GaPbTe (R-3m)

The starting structure is that of GaGeTe (R-3m), with Ge replaced by Pb.

Method
Structure relaxed by rev-vdW-DF2 in the program VASP.

Computing times, on virtual CPUs of a shared server
Method | k-points | One run
rev-vdW-DF2 (VASP) | 10×10×10 | 3 min on 6 CPUs
MS2 (VASP) | 10×10×10 | 13 min on 4 CPUs
One run is the wall time to compute the 6-atom cell from scratch, at fixed geometry with those k-points, plus any analysis of its bands, orbitals and charges, which differs between methods.

A machine-learned potential finds that this structure, once disturbed, distorts and gains at least 34 meV per atom. The density of states is a broadened average over interpolated bands, and can be 20% or more from the value at the Fermi level itself.

Structure
The crystal is trigonal (R-3m). Its primitive cell in fractional coordinates:
a, b, c = 3.96, 3.96, 14.402 Å; α, β, γ = 97.9°, 90°, 60°
Ga 0.2361 0.5277 0.2916
Ga 0.7639 0.4723 0.7084
Te 0.1295 0.7409 0.6114
Te 0.8705 0.2591 0.3886
Pb 0.3035 0.393 0.0894
Pb 0.6965 0.607 0.9106

Properties
Property | rev-vdW-DF2
Formation energy (eV/atom) | −0.020
Volume per atom (Å³) | 32.19
Density of states at E_F (states/eV per atom) | 0.54

It has no band gap in rev-vdW-DF2, and the states at the Fermi level are mainly Pb p and Te p.

Stability
At 0 K, local-orbital LDA in the program SIESTA finds a vibration that is very soft or unstable.